Relaxed structures: LaAlTa2S8

Biaxial strain was applied to LaAlTa2S8 in the (001) plane. Positive strain is tensile. The atoms and the rest of the lattice relaxed, so that the only stress is the imposed one.

LaAlTa2S8 (Cm), -1% biaxial strain in the (001) plane, relaxed in PBE:
{"group": "Cm", "cell": {"a": 18.139, "b": 4.735, "c": 6.728, "beta": 97.33}, "sites": [["Al", "2a", 0.2712, 0.5, 0.4638], ["La", "2a", 0.202, 0, 0.8879], ["S", "2a", 0.0287, 0.5, 0.9153], ["S", "2a", 0.1057, 0, 0.2158], ["S", "2a", 0.1624, 0.5, 0.6105], ["S", "2a", 0.2234, 0.5, 0.1343], ["S", "2a", 0.2865, 0, 0.5233], ["S", "2a", 0.3557, 0, 0.0378], ["S", "2a", 0.3898, 0.5, 0.6367], ["S", "2a", 0.4815, 0, 0.4125], ["Ta", "2a", 0.0852, 0.5, 0.2743], ["Ta", "2a", 0.4079, 0, 0.7546]]}

LaAlTa2S8 (Cm), -2% biaxial strain in the (001) plane, relaxed in PBE:
{"group": "Cm", "cell": {"a": 17.956, "b": 4.687, "c": 6.794, "beta": 97.27}, "sites": [["Al", "2a", 0.2717, 0.5, 0.4614], ["La", "2a", 0.1997, 0, 0.8865], ["S", "2a", 0.0307, 0.5, 0.9159], ["S", "2a", 0.1058, 0, 0.2158], ["S", "2a", 0.1619, 0.5, 0.608], ["S", "2a", 0.2243, 0.5, 0.1346], ["S", "2a", 0.2867, 0, 0.5246], ["S", "2a", 0.3549, 0, 0.0361], ["S", "2a", 0.3911, 0.5, 0.6371], ["S", "2a", 0.4801, 0, 0.413], ["Ta", "2a", 0.0848, 0.5, 0.2766], ["Ta", "2a", 0.4084, 0, 0.7573]]}

LaAlTa2S8 (Cm), -3% biaxial strain in the (001) plane, relaxed in PBE:
{"group": "Cm", "cell": {"a": 17.772, "b": 4.64, "c": 6.868, "beta": 97.29}, "sites": [["Al", "2a", 0.2723, 0.5, 0.459], ["La", "2a", 0.197, 0, 0.8855], ["S", "2a", 0.0329, 0.5, 0.9162], ["S", "2a", 0.1057, 0, 0.2155], ["S", "2a", 0.1615, 0.5, 0.6053], ["S", "2a", 0.2253, 0.5, 0.1352], ["S", "2a", 0.2868, 0, 0.5261], ["S", "2a", 0.3542, 0, 0.034], ["S", "2a", 0.3924, 0.5, 0.6374], ["S", "2a", 0.4786, 0, 0.4132], ["Ta", "2a", 0.0843, 0.5, 0.2792], ["Ta", "2a", 0.409, 0, 0.7602]]}

LaAlTa2S8 (Cm), -3% biaxial strain in the (001) plane, other dimensions held, relaxed in PBE:
{"group": "Cm", "cell": {"a": 17.772, "b": 4.64, "c": 6.666, "beta": 97.26}, "sites": [["Al", "2a", 0.2718, 0.5, 0.4611], ["La", "2a", 0.1983, 0, 0.885], ["S", "2a", 0.0324, 0.5, 0.9131], ["S", "2a", 0.1067, 0, 0.2212], ["S", "2a", 0.1613, 0.5, 0.6118], ["S", "2a", 0.2253, 0.5, 0.1313], ["S", "2a", 0.2854, 0, 0.5229], ["S", "2a", 0.3552, 0, 0.0416], ["S", "2a", 0.3924, 0.5, 0.6336], ["S", "2a", 0.4779, 0, 0.4105], ["Ta", "2a", 0.0848, 0.5, 0.2777], ["Ta", "2a", 0.4086, 0, 0.757]]}
